Relaxed structures: GaS

One point defect at a time was put into a sheet of GaS: Ga vacancy; S vacancy. The perfect cell has 36 atoms. Its lattice was held, and the atoms relaxed.

A neutral S vacancy in a sheet of GaS, 36-atom cell, relaxed in PBE (GPAW):
35
Lattice="10.9272 0 0 -5.4636 9.4632 0 0 0 17.6568" pbc="T T F"
S 3.556 2.09 6.526
S 7.371 2.09 6.526
S -1.767 5.189 6.526
S 1.767 5.189 6.526
S 5.464 5.257 6.454
S 0 8.412 6.461
S -3.674 8.493 6.526
S 3.674 8.493 6.526
Ga 5.464 1.05 7.559
Ga 1.591 1.184 7.611
Ga 9.336 1.184 7.611
Ga 0 3.94 7.611
Ga 3.646 4.208 7.566
Ga 7.281 4.208 7.566
Ga -1.82 7.361 7.559
Ga 1.82 7.361 7.559
Ga 5.464 7.356 7.566
Ga 5.464 1.051 10.037
Ga 3.66 4.216 10.043
Ga 7.267 4.216 10.043
Ga 5.464 7.34 10.043
Ga -1.821 7.36 10.037
Ga 1.821 7.36 10.037
Ga 1.767 1.083 10.116
Ga 9.16 1.083 10.116
Ga 0 4.143 10.116
S 3.646 2.108 11.136
S 7.281 2.108 11.136
S -1.827 5.258 11.136
S 1.827 5.258 11.136
S -3.645 8.406 11.136
S 0 8.412 11.132
S 3.645 8.406 11.136
S 5.464 5.257 11.174
S 0 2.103 11.323
